Cubic Cs2LiLaI6 from first principles

The starting structure is that of Cs2LiNdCl6 (Fm-3m), with Nd replaced by La and Cl replaced by I.

How was it computed?
The geometry is from PBE (VASP, 520 eV cutoff) under symmetry constraints. Single-point runs followed with r2SCAN (Quantum ESPRESSO). Values from the machine-learned potential MACE-MPA-0+D3(BJ) follow a separate relaxation.

A machine-learned potential finds that this structure, once disturbed, distorts and gains at least 5 meV per atom. Spin-orbit coupling is left out of the properties listed below, though the crystal holds I. The formation energy's elemental references include the I2 molecule. A review of the runs doubts the band gap from PBE0@PBE (GPAW), as the result may have an error that comes from the set-up or the analysis.

What does the calculation predict?
Property | PBE | MACE-MPA-0+D3(BJ) | r2SCAN
Band gap (eV) | 3.01 | n/a | 3.69
Formation energy (eV/atom) | −1.615 | −1.809 | n/a
Volume per atom (Å³) | 46.79 | 43.67 | n/a
Bulk modulus (GPa) | 12 | 17 | n/a

In PBE the gap is direct; the valence edge is mainly I p; the conduction edge is mainly La f. Local-orbital RPBE in the program SIESTA disagrees on the volume per atom, giving 50.15 Å³.

What is known of its stability?
At 0 K, PBE finds a vibration that is very soft or unstable.

Where are the atoms?
The crystal is cubic (Fm-3m). Its primitive cell in POSCAR format:
Cs2LiLaI6
1.0
0 6.1617 6.1617
6.1617 0 6.1617
6.1617 6.1617 0
Li I Cs La
1 6 2 1
Direct
0.5 0.5 0.5
0.7441 0.2559 0.2559
0.2559 0.2559 0.7441
0.2559 0.7441 0.7441
0.2559 0.7441 0.2559
0.7441 0.2559 0.7441
0.7441 0.7441 0.2559
0.75 0.75 0.75
0.25 0.25 0.25
0 0 0

Computing times, on virtual CPUs of a shared server
Method | k-points | One run
PBE (VASP) | 3×3×3 | not given
r2SCAN (Quantum ESPRESSO) | 3×3×3 | 7.4 min on 4 CPUs
PBE0@PBE (GPAW) | 2×2×2 | not given
MACE-MPA-0+D3(BJ) | n/a | under 1 s on 1 CPU
One run is the wall time to compute the 10-atom cell from scratch, at fixed geometry with those k-points, plus any analysis of its bands, orbitals and charges, which differs between methods.